Relaxed structures: CuSe

In CuSe, every Cu atom was replaced by Fe, Ni or Zn. Each began in the structure of CuSe, and the atoms and the lattice relaxed within its symmetry.

CuSe (P4/nmm), relaxed in r2SCAN+rVV10 (VASP):
{"group": "P4/nmm", "origin": 2, "cell": {"a": 3.742, "c": 5.382}, "sites": [["Cu", "2a", 0.25, 0.75, 0], ["Se", "2c", 0.25, 0.25, 0.283]]}

FeSe (P4/nmm), not the ground state, relaxed in r2SCAN+rVV10 (VASP) (doubtful):
{"group": "P4/nmm", "origin": 2, "cell": {"a": 3.641, "c": 5.472}, "sites": [["Fe", "2a", 0.25, 0.75, 0], ["Se", "2c", 0.25, 0.25, 0.2509]]}

NiSe (P4/nmm), relaxed in r2SCAN+rVV10 (VASP):
{"group": "P4/nmm", "origin": 2, "cell": {"a": 3.642, "c": 5.31}, "sites": [["Ni", "2a", 0.25, 0.75, 0], ["Se", "2c", 0.25, 0.25, 0.2742]]}

NiSe (P4/nmm), relaxed in rev-vdW-DF2 (VASP):
{"group": "P4/nmm", "origin": 2, "cell": {"a": 3.61, "c": 5.308}, "sites": [["Ni", "2a", 0.25, 0.75, 0], ["Se", "2c", 0.25, 0.25, 0.2872]]}

ZnSe (P4/nmm), relaxed in r2SCAN+rVV10 (VASP):
{"group": "P4/nmm", "origin": 2, "cell": {"a": 4.075, "c": 5.388}, "sites": [["Se", "2c", 0.25, 0.25, 0.2711], ["Zn", "2a", 0.25, 0.75, 0]]}

ZnSe (P4/nmm), relaxed in rev-vdW-DF2 (VASP):
{"group": "P4/nmm", "origin": 2, "cell": {"a": 4.096, "c": 5.361}, "sites": [["Se", "2c", 0.25, 0.25, 0.278], ["Zn", "2a", 0.25, 0.75, 0]]}

NiSe (P4/nmm), held on the lattice of CuSe, relaxed in r2SCAN+rVV10 (VASP):
{"group": "P4/nmm", "origin": 2, "cell": {"a": 3.743, "c": 5.382}, "sites": [["Ni", "2a", 0.25, 0.75, 0], ["Se", "2c", 0.25, 0.25, 0.2569]]}

NiSe (P4/nmm), held on the lattice of CuSe, relaxed in rev-vdW-DF2 (VASP):
{"group": "P4/nmm", "origin": 2, "cell": {"a": 3.746, "c": 5.38}, "sites": [["Ni", "2a", 0.25, 0.75, 0], ["Se", "2c", 0.25, 0.25, 0.2663]]}
